Relaxed structures: MgPb2S2Se

In MgPb2S2Se, every Pb atom was replaced by Zn, Cd, Sn or Hg. Each began in the structure of MgPb2S2Se, and the atoms and the lattice relaxed within its symmetry.

MgPb2S2Se (I4mm), unstable to distortion according to a learned potential, relaxed in PBEsol (VASP):
{"group": "I4mm", "cell": {"a": 4.145, "c": 17.142}, "sites": [["Mg", "2a", 0, 0, 0.3293], ["Pb", "2a", 0, 0, 0.674], ["Pb", "2a", 0, 0, 0.9963], ["S", "2a", 0, 0, 0.1835], ["S", "2a", 0, 0, 0.8336], ["Se", "2a", 0, 0, 0.4833]]}

MgPb2S2Se (I4mm), unstable to distortion according to a learned potential, relaxed in vdW-DF3-opt2 (Quantum ESPRESSO):
{"group": "I4mm", "cell": {"a": 4.178, "c": 17.254}, "sites": [["Mg", "2a", 0, 0, 0.3292], ["Pb", "2a", 0, 0, 0.6739], ["Pb", "2a", 0, 0, 0.9966], ["S", "2a", 0, 0, 0.1842], ["S", "2a", 0, 0, 0.8335], ["Se", "2a", 0, 0, 0.4825]]}

MgPb2S2Se (I4mm), unstable to distortion according to a learned potential, relaxed in SCAN (VASP):
{"group": "I4mm", "cell": {"a": 4.172, "c": 17.301}, "sites": [["Mg", "2a", 0, 0, 0.3293], ["Pb", "2a", 0, 0, 0.6752], ["Pb", "2a", 0, 0, 0.995], ["S", "2a", 0, 0, 0.1862], ["S", "2a", 0, 0, 0.8334], ["Se", "2a", 0, 0, 0.481]]}

MgZn2S2Se (I4mm), unstable to distortion according to a learned potential, relaxed in PBEsol (VASP):
{"group": "I4mm", "cell": {"a": 3.529, "c": 17.61}, "sites": [["Mg", "2a", 0, 0, 0.3372], ["S", "2a", 0, 0, 0.1565], ["S", "2a", 0, 0, 0.8139], ["Se", "2a", 0, 0, 0.4869], ["Zn", "2a", 0, 0, 0.0238], ["Zn", "2a", 0, 0, 0.6817]]}

MgCd2S2Se (I4mm), relaxed in r2SCAN (VASP):
{"group": "I4mm", "cell": {"a": 3.873, "c": 16.414}, "sites": [["Cd", "2a", 0, 0, 0.0002], ["Cd", "2a", 0, 0, 0.6707], ["Mg", "2a", 0, 0, 0.3281], ["S", "2a", 0, 0, 0.1713], ["S", "2a", 0, 0, 0.8326], ["Se", "2a", 0, 0, 0.4971]]}

MgSn2S2Se (I4mm), unstable to distortion according to a learned potential, relaxed in PBEsol (VASP):
{"group": "I4mm", "cell": {"a": 4.056, "c": 16.936}, "sites": [["Mg", "2a", 0, 0, 0.3294], ["S", "2a", 0, 0, 0.1817], ["S", "2a", 0, 0, 0.8335], ["Se", "2a", 0, 0, 0.4865], ["Sn", "2a", 0, 0, 0.6754], ["Sn", "2a", 0, 0, 0.9935]]}

MgHg2S2Se (I4mm), unstable to distortion according to a learned potential, relaxed in PBEsol (VASP):
{"group": "I4mm", "cell": {"a": 3.825, "c": 16.994}, "sites": [["Hg", "2a", 0, 0, 0.6728], ["Hg", "2a", 0, 0, 0.9959], ["Mg", "2a", 0, 0, 0.3275], ["S", "2a", 0, 0, 0.1752], ["S", "2a", 0, 0, 0.8322], ["Se", "2a", 0, 0, 0.4963]]}

MgHg2S2Se (I4mm), unstable to distortion according to a learned potential, relaxed in vdW-DF3-opt2 (Quantum ESPRESSO):
{"group": "I4mm", "cell": {"a": 3.86, "c": 17.145}, "sites": [["Hg", "2a", 0, 0, 0.6726], ["Hg", "2a", 0, 0, 0.9971], ["Mg", "2a", 0, 0, 0.3275], ["S", "2a", 0, 0, 0.1759], ["S", "2a", 0, 0, 0.8321], ["Se", "2a", 0, 0, 0.4948]]}

MgSn2S2Se (I4mm), held on the lattice of MgPb2S2Se, relaxed in r2SCAN (VASP):
{"group": "I4mm", "cell": {"a": 4.19, "c": 17.373}, "sites": [["Mg", "2a", 0, 0, 0.3301], ["S", "2a", 0, 0, 0.1891], ["S", "2a", 0, 0, 0.8329], ["Se", "2a", 0, 0, 0.4797], ["Sn", "2a", 0, 0, 0.6808], ["Sn", "2a", 0, 0, 0.9874]]}

MgSn2S2Se (I4mm), held on the lattice of MgPb2S2Se, relaxed in PBEsol (VASP):
{"group": "I4mm", "cell": {"a": 4.145, "c": 17.142}, "sites": [["Mg", "2a", 0, 0, 0.3296], ["S", "2a", 0, 0, 0.1842], ["S", "2a", 0, 0, 0.8333], ["Se", "2a", 0, 0, 0.4846], ["Sn", "2a", 0, 0, 0.6776], ["Sn", "2a", 0, 0, 0.9907]]}
